Trigonal MgSiAs2 from first principles

This crystal was derived from MgSiN2 (Pna21) by relaxing it anew from a structure of space group R-3m, then replacing N by As.

The geometry is from PBE (VASP, 520 eV cutoff) under symmetry constraints. Values from the machine-learned potential MACE-MPA-0 follow a separate relaxation.

Computing times, on virtual CPUs of a shared server
Method | k-points | One run
PBE (VASP) | 14×14×14 | 2.2 min on 1 CPU
r2SCAN (VASP) | 14×14×14 | 4.4 min on 2 CPUs
MACE-MPA-0 | n/a | under 1 s on 1 CPU
One run is the wall time to compute the 4-atom cell from scratch, at fixed geometry with those k-points, plus any analysis of its bands, orbitals and charges, which differs between methods.

The density of states is a broadened average over interpolated bands, and can be 20% or more from the value at the Fermi level itself. The Fermi velocity is from interpolated bands, which at times puts it 10 to 20% too low.

The crystal is trigonal (R-3m). Its primitive cell in extended XYZ format, in Å:
4
Lattice="-3.6684 0 0 1.8342 -3.1769 0 1.8342 1.059 6.6096" pbc="T T T"
As 0 -2.118 1.87
As 0 0 4.739
Mg 0 0 0
Si 1.834 -1.059 3.305

Property | Method and value
Formation energy (eV/atom) | PBE gives −0.116, MACE-MPA-0 gives −0.138
Volume per atom (Å³) | PBE gives 19.26, MACE-MPA-0 gives 18.79
Bulk modulus (GPa) | MACE-MPA-0 gives 74
Density of states at E_F (states/eV per atom) | PBE gives 0.44
Highest phonon at Γ (cm⁻¹) | MACE-MPA-0 gives 280
Mean Fermi velocity (10⁵ m/s) | PBE gives 6.3

It has no band gap in PBE, and the states at the Fermi level are mainly As p.

A sample of this composition has been made, with a cell that fits I-42d (quoted by Wikipedia (n.d.)).

At 0 K, local-orbital PBEsol in the program SIESTA finds no imaginary vibration at the zone centre.